Computed properties of CuGeAl2S5 (P3m1)

CuGeAl2S5 was modelled from CuGeAl2Te5 (P3m1; itself made from Ge2Sb2Te5 by substitution) by replacing Te by S.

The geometry is from rev-vdW-DF2 (VASP, 500 eV cutoff) under symmetry constraints.

Computing times, on virtual CPUs of a shared server
Method | k-points | One run
rev-vdW-DF2 (VASP) | 10×10×2 | not given
SCAN (GPAW) | 10×10×2 | 3 min on 4 CPUs
One run is the wall time to compute the 9-atom cell from scratch, at fixed geometry with those k-points, plus any analysis of its bands, orbitals and charges, which differs between methods.

A machine-learned potential finds that this structure, once disturbed, distorts and gains at least 77 meV per atom. The density of states is a broadened average over interpolated bands, and can be 20% or more from the value at the Fermi level itself. In a related crystal, the density of states at E_F still moved on a denser k-mesh. The formation energy's elemental references include the S8 molecule.

The crystal is trigonal (P3m1). Its primitive cell in extended XYZ format, in Å:
9
Lattice="3.5281 0 0 -1.764 3.0554 0 0 0 14.6527" pbc="T T T"
Al 0 0 9.913
Al 0 0 4.624
Cu 1.764 1.018 1.657
Ge 0 2.037 13.273
S 0 0 0.101
S 1.764 1.018 11.558
S 0 2.037 2.941
S 0 2.037 8.802
S 1.764 1.018 5.744

Method | Formation energy (eV/atom) | Volume per atom (Å³) | Density of states at E_F (states/eV per atom)
rev-vdW-DF2 | −0.760 | 17.55 | 0.35

It has no band gap in rev-vdW-DF2, and the states at the Fermi level are mainly S p and Cu d.